Orthorhombic Ca2Zn2AsS2Cl from first principles

This crystal was built from Ca4AsSe2Cl (I4/mmm) by replacing 50% of the Ca by Mg in an ordered pattern, then replacing Se by S, then replacing Mg by Zn.

Method
r2SCAN: meta-GGA DFT (our DFT code), gave the structure
HSE06: hybrid DFT (our DFT code), at the r2SCAN geometry
PBEsol: plane-wave DFT (our DFT code), relaxed for itself

Computing times, on virtual CPUs of a shared AMD EPYC server
Method | k-points | One run
r2SCAN (our DFT code) | 6×6×6 | 97 s on 1 CPU
PBEsol (our DFT code) | 6×6×6 | 58 s on 1 CPU
r2SCAN+D3(BJ)-ATM (our DFT code) | 6×6×6 | 60 s on 1 CPU
OFR2 (VASP) | 6×6×6 | not given
HSE06 (our DFT code) | 4×4×4 | 77 s on 2 CPUs
r2SCANh (our DFT code) | 4×4×4 | 87 s on 2 CPUs
One run is the wall time to compute the 8-atom cell from scratch, at fixed geometry with those k-points, plus any analysis of its bands, orbitals and charges, which differs between methods.

A machine-learned potential finds that this structure, once disturbed, distorts and gains at least 88 meV per atom. The formation energy's elemental references include the S8 molecule.

Properties
Band gap (eV): r2SCAN gives 0.90, HSE06 gives 1.37, PBEsol gives 0.48
Formation energy (eV/atom): r2SCAN gives −1.337, PBEsol gives −1.141
Volume per atom (Å³): r2SCAN gives 22.40, PBEsol gives 21.64
Harmonic-mean electron mass (m_e): r2SCAN gives 0.249, PBEsol gives 0.209

In r2SCAN the gap is indirect; the valence edge is mainly As p. Local-orbital rev-vdW-DF2 in the program CP2K has no result, as it failed a test of convergence.

Stability
At 0 K, r2SCAN finds it unstable, with imaginary vibration at the zone centre (down to 138i cm⁻¹).

Structure
The crystal is orthorhombic (Imm2). Its primitive cell in JSON:
{"lattice_angstrom": [[-2.8977, 2.585, 5.9799], [2.8977, -2.585, 5.9799], [2.8977, 2.585, -5.9799]], "species": ["Cl", "Zn", "Zn", "Ca", "Ca", "As", "S", "S"], "fractional": [[0.5293, 0.5293, 0.0], [0.4539, 0.9539, 0.5], [0.2129, 0.2129, 0.0], [0.9992, 0.4992, 0.5], [0.7664, 0.7664, 0.0], [0.0137, 0.0137, 0.0], [0.7675, 0.2675, 0.5], [0.257, 0.757, 0.5]]}